Relaxed structures: Fe2PtPd

The Pd and Pt atoms of Fe2PtPd were arranged in different patterns on the sites that they share. All patterns used one cell of 16 atoms with 8 of these sites, and the atoms and the lattice relaxed.

Fe2PtPd (P4/mmm), spin-polarized, relaxed in PBE (VASP):
{"group": "P4/mmm", "cell": {"a": 3.854, "c": 3.748}, "sites": [["Fe", "2f", 0, 0.5, 0], ["Pd", "1b", 0, 0, 0.5], ["Pt", "1d", 0.5, 0.5, 0.5]]}

Fe2PtPd (Cmcm), spin-polarized, relaxed in PBE (VASP):
{"group": "Cmcm", "cell": {"a": 7.497, "b": 7.699, "c": 3.857}, "sites": [["Fe", "8g", 0.2491, 0.3747, 0.75], ["Pd", "4c", 0, 0.1233, 0.75], ["Pt", "4c", 0, 0.3733, 0.25]]}
